Tetragonal NaAgPtH4 from first principles

NaAgPtH4 was modelled from Na2PtH4 (I4/mmm) by replacing 50% of the Na by Ag in an ordered pattern.

Method
We optimised the atoms and lattice with plane-wave PBEsol in VASP, keeping the symmetry. For comparison we relaxed it with the machine-learned potential MACE-MPA-0, r2SCAN (GPAW) and LDA (GPAW).

Computing times, on virtual CPUs of a shared server
Method | k-points | One run
PBEsol (VASP) | 10×10×10 | not given
LDA (GPAW) | 10×10×10 | 4.1 min on 2 CPUs
r2SCAN (GPAW) | 10×10×10 | 2.1 min on 8 CPUs
MACE-MPA-0 | n/a | under 1 s on 1 CPU
One run is the wall time to compute the 7-atom cell from scratch, at fixed geometry with those k-points, plus any analysis of its bands, orbitals and charges, which differs between methods.

Spin-orbit coupling is left out of the properties listed below, though the crystal holds Pt.

Structure
The crystal is tetragonal, I-4m2 (No. 119), with a = 5.022 Å, c = 6.206 Å. Its sites are H 8g (0.234, 0.234, 0); Ag 2c (0, 1/2, 1/4); Na 2d (1/2, 0, 1/4); Pt 2a (0, 0, 0). Na has 8 H at 2.36 Å; Ag has 8 H at 2.36 Å.

Properties
Band gap (eV): PBEsol gives 0.00, r2SCAN gives 0.45, LDA gives 0.00
Formation energy (eV/atom): PBEsol gives −0.126, MACE-MPA-0 gives −0.189, r2SCAN gives −0.166, LDA gives −0.194
Volume per atom (Å³): PBEsol gives 11.18, MACE-MPA-0 gives 11.99, r2SCAN gives 11.59, LDA gives 10.68

It has no band gap in PBEsol.

Stability
At 0 K, MACE-MPA-0 finds it unstable, with imaginary vibration at the zone centre (down to 346i cm⁻¹).